Relaxed structures: Mg2IrInO6

One point defect at a time was put into Mg2IrInO6: Mg vacancy (site 2 of 2); In-on-Ir antisite; Ir interstitial. The perfect cell has 40 atoms. Its lattice was held, and the atoms relaxed.

Mg2IrInO6 (R3), spin-polarized, not the ground state, relaxed in r2SCAN:
{"group": "R3", "cell": {"a": 5.218, "c": 14.018}, "sites": [["In", "3a", 0, 0, 0.7919], ["Ir", "3a", 0, 0, 0.3045], ["Mg", "3a", 0, 0, 0.0002], ["Mg", "3a", 0, 0, 0.5084], ["O", "9b", 0.0055, 0.3582, 0.5681], ["O", "9b", 0.0487, 0.6788, 0.0622]]}

Mg2IrInO6 (R3), spin-polarized, not the ground state, relaxed in PBEsol:
{"group": "R3", "cell": {"a": 5.228, "c": 13.982}, "sites": [["In", "3a", 0, 0, 0.2088], ["Ir", "3a", 0, 0, 0.6953], ["Mg", "3a", 0, 0, 0.4911], ["Mg", "3a", 0, 0, 0.9998], ["O", "9b", 0.0126, 0.7162, 0.6046], ["O", "9b", 0.0256, 0.338, 0.7651]]}

A neutral Mg vacancy (site 2 of 2) in Mg2IrInO6 (R3), 40-atom cell, spin-polarized, not the ground state, relaxed in r2SCAN:
{"group": "R3", "cell": {"a": 10.437, "c": 14.018}, "sites": [["In", "3a", 0, 0, 0.2058], ["In", "9b", 0.0109, 0.5035, 0.2071], ["Ir", "3a", 0, 0, 0.6946], ["Ir", "9b", 0.1665, 0.8331, 0.0283], ["Mg", "3a", 0, 0, 0.9958], ["Mg", "9b", 0.0011, 0.5008, 0.4908], ["Mg", "9b", 0.0023, 0.5035, 0.9994], ["O", "9b", 0.0027, 0.3211, 0.4332], ["O", "9b", 0.008, 0.847, 0.0959], ["O", "9b", 0.0218, 0.1879, 0.9377], ["O", "9b", 0.0231, 0.6858, 0.9344], ["O", "9b", 0.1435, 0.6709, 0.0967], ["O", "9b", 0.1519, 0.0052, 0.615], ["O", "9b", 0.161, 0.4772, 0.938], ["O", "9b", 0.1678, 0.1539, 0.7665]]}

A neutral Mg vacancy (site 2 of 2) in Mg2IrInO6 (R3), 40-atom cell, spin-polarized, not the ground state, relaxed in PBEsol:
{"group": "R3", "cell": {"a": 10.456, "c": 13.982}, "sites": [["In", "3a", 0, 0, 0.2067], ["In", "9b", 0.011, 0.5041, 0.2075], ["Ir", "3a", 0, 0, 0.6949], ["Ir", "9b", 0.0002, 0.5003, 0.6947], ["Mg", "3a", 0, 0, 0.995], ["Mg", "9b", 0.0015, 0.501, 0.4899], ["Mg", "9b", 0.0021, 0.5034, 0.9995], ["O", "9b", 0.0011, 0.3199, 0.433], ["O", "9b", 0.0091, 0.8473, 0.0956], ["O", "9b", 0.0217, 0.188, 0.9375], ["O", "9b", 0.0244, 0.6864, 0.9345], ["O", "9b", 0.1435, 0.6708, 0.0969], ["O", "9b", 0.1517, 0.0045, 0.6154], ["O", "9b", 0.1609, 0.4766, 0.938], ["O", "9b", 0.1682, 0.1537, 0.7669]]}

A neutral In-on-Ir antisite in Mg2IrInO6 (R3), 40-atom cell, spin-polarized, not the ground state, relaxed in r2SCAN:
{"group": "R3", "cell": {"a": 10.437, "c": 14.018}, "sites": [["In", "3a", 0, 0, 0.21], ["In", "3a", 0, 0, 0.7087], ["In", "9b", 0.1665, 0.833, 0.5431], ["Ir", "9b", 0.1663, 0.3344, 0.0285], ["Mg", "3a", 0, 0, 0.5028], ["Mg", "3a", 0, 0, 0.9994], ["Mg", "9b", 0.0003, 0.505, 0.4913], ["Mg", "9b", 0.1679, 0.338, 0.3313], ["O", "9b", 0.01, 0.3394, 0.0953], ["O", "9b", 0.0132, 0.8483, 0.0981], ["O", "9b", 0.0277, 0.1845, 0.9364], ["O", "9b", 0.028, 0.6853, 0.9398], ["O", "9b", 0.154, 0.0044, 0.599], ["O", "9b", 0.1594, 0.4749, 0.9366], ["O", "9b", 0.1619, 0.6899, 0.4361], ["O", "9b", 0.1641, 0.6729, 0.0962]]}

A neutral In-on-Ir antisite in Mg2IrInO6 (R3), 40-atom cell, spin-polarized, not the ground state, relaxed in PBEsol:
{"group": "R3", "cell": {"a": 10.456, "c": 13.982}, "sites": [["In", "3a", 0, 0, 0.2108], ["In", "3a", 0, 0, 0.7095], ["In", "9b", 0.1667, 0.833, 0.5437], ["Ir", "9b", 0.1664, 0.3343, 0.0283], ["Mg", "3a", 0, 0, 0.5022], ["Mg", "3a", 0, 0, 0.9995], ["Mg", "9b", 0.1623, 0.8288, 0.8241], ["Mg", "9b", 0.1674, 0.3377, 0.3312], ["O", "9b", 0.01, 0.3398, 0.0955], ["O", "9b", 0.0141, 0.8487, 0.0981], ["O", "9b", 0.0278, 0.6851, 0.9396], ["O", "9b", 0.0281, 0.1849, 0.9365], ["O", "9b", 0.1534, 0.0042, 0.599], ["O", "9b", 0.1591, 0.4742, 0.9365], ["O", "9b", 0.1618, 0.69, 0.436], ["O", "9b", 0.164, 0.6737, 0.0963]]}

A neutral Ir interstitial in Mg2IrInO6 (R3), 40-atom cell, spin-polarized, not the ground state, relaxed in r2SCAN:
{"group": "R3", "cell": {"a": 10.437, "c": 14.018}, "sites": [["In", "3a", 0, 0, 0.2309], ["In", "9b", 0.0163, 0.5102, 0.2025], ["Ir", "3a", 0, 0, 0.6817], ["Ir", "3a", 0, 0, 0.8548], ["Ir", "9b", 0.0091, 0.5042, 0.6946], ["Mg", "3a", 0, 0, 0.0367], ["Mg", "3a", 0, 0, 0.478], ["Mg", "9b", 0.0047, 0.5018, 0.996], ["Mg", "9b", 0.1693, 0.3447, 0.8244], ["O", "9b", 0.0013, 0.3465, 0.095], ["O", "9b", 0.0019, 0.6486, 0.6069], ["O", "9b", 0.007, 0.8278, 0.4238], ["O", "9b", 0.0165, 0.8498, 0.1117], ["O", "9b", 0.1542, 0.0202, 0.5947], ["O", "9b", 0.1546, 0.4648, 0.9344], ["O", "9b", 0.1575, 0.0005, 0.9399], ["O", "9b", 0.1611, 0.1593, 0.7712]]}

A neutral Ir interstitial in Mg2IrInO6 (R3), 40-atom cell, spin-polarized, not the ground state, relaxed in PBEsol:
{"group": "R3", "cell": {"a": 10.456, "c": 13.982}, "sites": [["In", "3a", 0, 0, 0.2328], ["In", "9b", 0.0162, 0.5093, 0.2029], ["Ir", "3a", 0, 0, 0.6816], ["Ir", "3a", 0, 0, 0.8574], ["Ir", "9b", 0.0087, 0.5035, 0.694], ["Mg", "3a", 0, 0, 0.0385], ["Mg", "3a", 0, 0, 0.4781], ["Mg", "9b", 0.0038, 0.5015, 0.9954], ["Mg", "9b", 0.1699, 0.3444, 0.8232], ["O", "9b", 0.0004, 0.1583, 0.942], ["O", "9b", 0.0015, 0.3471, 0.095], ["O", "9b", 0.0025, 0.6494, 0.6063], ["O", "9b", 0.0037, 0.826, 0.422], ["O", "9b", 0.0183, 0.8498, 0.1119], ["O", "9b", 0.1535, 0.0208, 0.5938], ["O", "9b", 0.1539, 0.4633, 0.9343], ["O", "9b", 0.1593, 0.1568, 0.7721]]}
